Li6BiAs (P4/mmm)

This crystal was derived from Cs3Bi (Fm-3m) by replacing 50% of the Bi by As in an ordered pattern, then replacing Cs by Na, then replacing Na by Li.

Our DFT code relaxed the cell in PBE, with our DFT code's soft PAW datasets, plane waves to 420 eV, Gaussian smearing of 0.02 eV. That geometry also served for the hybrid HSE03 (VASP). A copy was also relaxed with the machine-learned potential MACE-MPA-0.

Computing times, on virtual CPUs of a shared Intel Xeon (Granite Rapids) server
Method | k-points | One run
PBE (our DFT code) | 5×5×4 | 16 s on 1 CPU
r2SCAN (VASP) | 5×5×4 | not given
HSE03 (VASP) | 3×3×2 | not given
MACE-MPA-0 | n/a | under 1 s on 1 CPU
One run is the wall time to compute the 8-atom cell from scratch, at fixed geometry with those k-points, plus any analysis of its bands, orbitals and charges, which differs between methods.

Spin-orbit coupling is left out of the properties listed below, though the crystal holds Bi. In PBE, the valence edge lies off the points of symmetry and was only roughly located, which at times puts the hole mass 10% or more off.

The crystal is tetragonal (P4/mmm). Its primitive cell in fractional coordinates:
a, b, c = 4.542, 4.542, 6.464 Å; α, β, γ = 90°, 90°, 90°
Li 0 0.5 0.2324
Li 0.5 0 0.7676
Li 0 0.5 0.7676
Li 0.5 0 0.2324
Li 0 0 0.5
Li 0.5 0.5 0
As 0 0 0
Bi 0.5 0.5 0.5

Property | Method and value
Band gap (eV) | PBE gives 0.48, HSE03 gives 0.84
Formation energy (eV/atom) | PBE gives −0.602, MACE-MPA-0 gives −0.589
Volume per atom (Å³) | PBE gives 16.67, MACE-MPA-0 gives 16.59
Bulk modulus (GPa) | PBE gives 33, MACE-MPA-0 gives 30
Harmonic-mean electron mass (m_e) | PBE gives 0.351
Harmonic-mean hole mass (m_e) | PBE gives 0.27

In PBE the gap is indirect; the valence edge is mainly Bi p and As p.

At 0 K, PBE finds no imaginary vibration at the zone centre, though MACE-MPA-0 finds it unstable, with imaginary vibration in a supercell of 64 atoms (down to 57i cm⁻¹).